Relaxed structures: Al8C3Si3

Biaxial strain was applied to Al8C3Si3 in the (001) plane. Positive strain is tensile. Indices refer to the conventional cell of the ordered crystal (Cm). The atoms and the rest of the lattice relaxed, so that the only stress is the imposed one.

Al8C3Si3 (Cm), unstable to distortion according to a learned potential, relaxed in PBE (VASP):
{"group": "Cm", "cell": {"a": 18.903, "b": 3.156, "c": 7.516, "beta": 95.81}, "sites": [["Al", "2a", 0.0072, 0, 0.4047], ["Al", "2a", 0.0412, 0.5, 0.798], ["Al", "2a", 0.2046, 0, 0.1125], ["Al", "2a", 0.2232, 0.5, 0.5632], ["Al", "2a", 0.3056, 0.5, 0.8817], ["Al", "2a", 0.3565, 0, 0.4793], ["Al", "2a", 0.434, 0.5, 0.697], ["Al", "2a", 0.4763, 0, 0.0857], ["C", "2a", 0.3293, 0.5, 0.6217], ["C", "2a", 0.4705, 0, 0.5579], ["C", "2a", 0.4974, 0.5, 0.9209], ["Si", "2a", 0.1424, 0, 0.3834], ["Si", "2a", 0.1702, 0.5, 0.8538], ["Si", "2a", 0.3415, 0, 0.1403]]}

Al8C3Si3 (Cm), -2% biaxial strain in the (001) plane, relaxed in PBE (VASP):
{"group": "Cm", "cell": {"a": 18.524, "b": 3.093, "c": 7.61, "beta": 95.86}, "sites": [["Al", "2a", 0.0065, 0, 0.4031], ["Al", "2a", 0.0418, 0.5, 0.7973], ["Al", "2a", 0.2048, 0, 0.1137], ["Al", "2a", 0.2216, 0.5, 0.5676], ["Al", "2a", 0.3079, 0.5, 0.8822], ["Al", "2a", 0.3553, 0, 0.4781], ["Al", "2a", 0.4339, 0.5, 0.6944], ["Al", "2a", 0.477, 0, 0.0839], ["C", "2a", 0.3284, 0.5, 0.6229], ["C", "2a", 0.4716, 0, 0.5567], ["C", "2a", 0.4964, 0.5, 0.9186], ["Si", "2a", 0.1416, 0, 0.3798], ["Si", "2a", 0.1713, 0.5, 0.857], ["Si", "2a", 0.3419, 0, 0.1448]]}

Al8C3Si3 (Cm), -1% biaxial strain in the (001) plane, relaxed in PBE (VASP):
{"group": "Cm", "cell": {"a": 18.713, "b": 3.125, "c": 7.565, "beta": 95.79}, "sites": [["Al", "2a", 0.0071, 0, 0.4043], ["Al", "2a", 0.0415, 0.5, 0.7978], ["Al", "2a", 0.2046, 0, 0.1128], ["Al", "2a", 0.2225, 0.5, 0.5652], ["Al", "2a", 0.3067, 0.5, 0.882], ["Al", "2a", 0.356, 0, 0.4787], ["Al", "2a", 0.434, 0.5, 0.6957], ["Al", "2a", 0.4764, 0, 0.0847], ["C", "2a", 0.3289, 0.5, 0.6223], ["C", "2a", 0.4711, 0, 0.5574], ["C", "2a", 0.4968, 0.5, 0.9198], ["Si", "2a", 0.1421, 0, 0.3818], ["Si", "2a", 0.1707, 0.5, 0.855], ["Si", "2a", 0.3416, 0, 0.1426]]}

Al8C3Si3 (Cm), +1% biaxial strain in the (001) plane, relaxed in PBE (VASP):
{"group": "Cm", "cell": {"a": 19.091, "b": 3.188, "c": 7.47, "beta": 95.87}, "sites": [["Al", "2a", 0.0069, 0, 0.4045], ["Al", "2a", 0.041, 0.5, 0.7978], ["Al", "2a", 0.2046, 0, 0.1127], ["Al", "2a", 0.2238, 0.5, 0.5615], ["Al", "2a", 0.3048, 0.5, 0.8814], ["Al", "2a", 0.3569, 0, 0.4798], ["Al", "2a", 0.4341, 0.5, 0.6983], ["Al", "2a", 0.4766, 0, 0.0868], ["C", "2a", 0.3296, 0.5, 0.6208], ["C", "2a", 0.4698, 0, 0.5585], ["C", "2a", 0.498, 0.5, 0.9217], ["Si", "2a", 0.1424, 0, 0.3849], ["Si", "2a", 0.1698, 0.5, 0.8534], ["Si", "2a", 0.3417, 0, 0.138]]}

Al8C3Si3 (Cm), +2% biaxial strain in the (001) plane, relaxed in PBE (VASP):
{"group": "Cm", "cell": {"a": 19.28, "b": 3.22, "c": 7.429, "beta": 95.95}, "sites": [["Al", "2a", 0.0233, 0.5, 0.9122], ["Al", "2a", 0.0659, 0, 0.3006], ["Al", "2a", 0.1428, 0.5, 0.5196], ["Al", "2a", 0.1958, 0, 0.1189], ["Al", "2a", 0.2757, 0, 0.4403], ["Al", "2a", 0.2953, 0.5, 0.8875], ["Al", "2a", 0.4592, 0, 0.202], ["Al", "2a", 0.4934, 0.5, 0.5955], ["C", "2a", 0.0016, 0, 0.0773], ["C", "2a", 0.0308, 0.5, 0.4407], ["C", "2a", 0.1702, 0, 0.38], ["Si", "2a", 0.1582, 0.5, 0.8639], ["Si", "2a", 0.3304, 0, 0.1472], ["Si", "2a", 0.3575, 0.5, 0.6141]]}

Al8C3Si3 (Cm), +2% biaxial strain in the (001) plane, other dimensions held, relaxed in PBE (VASP):
{"group": "Cm", "cell": {"a": 19.28, "b": 3.22, "c": 7.517, "beta": 95.93}, "sites": [["Al", "2a", 0.0245, 0.5, 0.9141], ["Al", "2a", 0.0656, 0, 0.3031], ["Al", "2a", 0.1429, 0.5, 0.5186], ["Al", "2a", 0.1949, 0, 0.1187], ["Al", "2a", 0.2757, 0, 0.438], ["Al", "2a", 0.2955, 0.5, 0.8887], ["Al", "2a", 0.4596, 0, 0.2005], ["Al", "2a", 0.4927, 0.5, 0.5953], ["C", "2a", 0.0029, 0, 0.0789], ["C", "2a", 0.0301, 0.5, 0.441], ["C", "2a", 0.17, 0, 0.3791], ["Si", "2a", 0.159, 0.5, 0.8623], ["Si", "2a", 0.3303, 0, 0.1471], ["Si", "2a", 0.3564, 0.5, 0.6146]]}
